Relaxed structures: Zn3N2

In Zn3N2, one Zn atom in 24 was replaced by Al, Cu or Cd. All runs used one cell of 40 atoms, in which the atoms and the lattice relaxed.

Al substituting for Zn in Zn3N2 (Ia-3), 1 in 24, relaxed in r2SCAN:
40
Lattice="-4.8451 4.8628 4.8517 4.8542 -4.8799 4.8779 4.8455 4.8803 -4.8687" pbc="T T T"
N 4.652 4.904 -2.477
Zn 3.922 3.431 -1.258
Zn 5.823 1.466 -1.211
Zn 1.423 1.12 -1.014
Zn 3.383 6.107 -1.046
N 2.359 4.642 -0.104
N 7.298 0.242 0.006
N 4.84 2.451 0.22
N -0.018 7.3 0.201
Zn 3.333 1.296 0.94
Zn 1.446 6.084 0.974
Zn -0.972 1.493 1.149
Zn 0.971 3.398 1.347
Zn 3.616 3.88 1.408
Zn -1.24 5.898 1.448
Zn 1.237 -1.013 1.454
Zn 6.074 0.995 1.483
N 2.461 2.436 2.445
N 0.183 4.908 2.434
N 2.434 7.294 2.414
N 7.177 -2.329 2.511
N 4.819 -0.11 2.559
Zn 3.575 5.824 3.313
Zn 1.227 1 3.391
Zn -1.218 3.869 3.401
Al 6.055 -1.136 3.53
Zn 3.888 1.399 3.622
Zn 5.815 3.335 3.611
Zn 3.321 -1.265 3.883
Zn 1.493 3.623 3.929
N 4.959 -2.333 4.63
N -0.002 2.432 4.649
N 2.422 0.219 4.871
N -2.385 4.653 4.885
Zn 1.477 -1.233 5.87
Zn 3.406 3.659 5.866
Zn 0.98 1.457 6.079
Zn -0.946 3.44 6.103
N 2.447 -2.434 7.279
N 0.212 -0.019 7.296

Al substituting for Zn in Zn3N2 (Ia-3), 1 in 24, relaxed in PBEsol:
40
Lattice="-4.832 4.8488 4.8372 4.8401 -4.8655 4.8621 4.8319 4.8654 -4.854" pbc="T T T"
N 4.646 4.891 -2.472
Zn 3.917 3.422 -1.263
Zn 5.797 1.457 -1.215
Zn 1.416 1.121 -1.008
Zn 3.378 6.095 -1.039
N 2.36 4.639 -0.098
N 7.277 0.233 0.009
N 4.827 2.445 0.214
N -0.019 7.275 0.192
Zn 3.325 1.301 0.931
Zn 1.441 6.074 0.966
Zn -0.964 1.487 1.149
Zn 1.242 -1.005 1.447
Zn 0.963 3.392 1.355
Zn 3.598 3.877 1.399
Zn -1.243 5.874 1.434
Zn 6.064 0.988 1.475
N 2.455 2.431 2.44
N 0.17 4.897 2.426
N 2.425 7.272 2.407
N 7.162 -2.328 2.5
N 4.804 -0.103 2.545
Zn 3.555 5.801 3.308
Zn 1.23 0.993 3.382
Zn -1.222 3.862 3.395
Al 6.042 -1.128 3.52
Zn 3.881 1.394 3.598
Zn 5.792 3.327 3.591
Zn 3.309 -1.272 3.879
Zn 1.488 3.602 3.928
N 4.944 -2.325 4.625
N -0.004 2.425 4.643
N 2.41 0.212 4.854
N -2.379 4.644 4.872
Zn 1.469 -1.239 5.846
Zn 3.402 3.638 5.845
Zn 0.973 1.449 6.068
Zn -0.937 3.434 6.093
N 2.442 -2.427 7.255
N 0.204 -0.018 7.275

Cd substituting for Zn in Zn3N2 (Ia-3), 1 in 24, relaxed in r2SCAN:
40
Lattice="-4.9005 4.8871 4.8693 4.9248 -4.8901 4.8966 4.8708 4.8604 -4.8723" pbc="T T T"
N 7.328 2.416 -2.41
N 4.693 4.858 -2.422
N 2.42 7.292 -2.426
Zn 5.875 1.447 -1.253
Zn 3.937 3.392 -1.232
Zn 1.445 1.222 -0.995
Zn 3.457 6.125 -0.956
N 7.361 0.153 0.034
N 2.547 4.727 0.111
N 4.906 2.423 0.196
N -0.012 7.285 0.188
Zn 3.391 1.241 0.972
Zn 1.465 6.112 1.006
Zn -1.029 1.433 1.259
Zn 0.979 3.371 1.258
Zn 6.097 1.021 1.403
Zn -1.222 5.815 1.432
Zn 1.242 -0.987 1.463
Zn 3.66 3.872 1.533
N 4.561 0.093 2.333
N 2.424 2.443 2.449
N 0.198 4.847 2.445
N -2.366 7.218 2.416
Cd 6.169 -0.901 3.375
Zn 1.258 0.98 3.424
Zn -1.264 3.901 3.402
Zn 3.647 5.842 3.439
Zn 3.871 1.478 3.646
Zn 5.908 3.373 3.665
Zn 3.398 -1.277 3.91
Zn 1.453 3.645 3.901
N 4.881 -2.481 4.726
N 0.031 2.446 4.72
N 2.461 0.177 4.881
N -2.474 4.672 4.858
Zn 1.474 -1.224 5.9
Zn 3.439 3.587 5.867
Zn 1.031 1.457 6.131
Zn -1.028 3.409 6.102
N 0.237 -0.004 7.35

Cd substituting for Zn in Zn3N2 (Ia-3), 1 in 24, relaxed in PBEsol:
40
Lattice="-4.8846 4.8719 4.8553 4.9083 -4.8747 4.8817 4.8558 4.8459 -4.8581" pbc="T T T"
N 7.306 2.41 -2.403
N 4.685 4.845 -2.414
N 2.413 7.272 -2.419
Zn 5.852 1.438 -1.256
Zn 3.929 3.384 -1.239
Zn 1.435 1.225 -0.986
Zn 3.451 6.115 -0.949
N 7.338 0.149 0.032
N 2.537 4.723 0.11
N 4.889 2.416 0.189
N -0.014 7.266 0.183
Zn 3.384 1.246 0.963
Zn 1.454 6.102 0.997
Zn -1.021 1.424 1.263
Zn 0.97 3.362 1.261
Zn 6.087 1.013 1.394
Zn -1.224 5.79 1.424
Zn 1.243 -0.978 1.454
Zn 3.641 3.865 1.524
N 4.557 0.095 2.324
N 2.417 2.436 2.44
N 0.193 4.831 2.437
N -2.358 7.194 2.408
Cd 6.153 -0.898 3.373
Zn 1.262 0.971 3.419
Zn -1.267 3.896 3.397
Zn 3.629 5.819 3.43
Zn 3.866 1.47 3.629
Zn 5.884 3.367 3.647
Zn 3.391 -1.282 3.905
Zn 1.445 3.627 3.894
N 4.864 -2.475 4.717
N 0.032 2.44 4.713
N -2.466 4.665 4.845
N 2.455 0.17 4.867
Zn 3.427 3.571 5.845
Zn 1.465 -1.227 5.878
Zn 1.021 1.45 6.12
Zn -1.021 3.401 6.092
N 0.231 -0.005 7.327
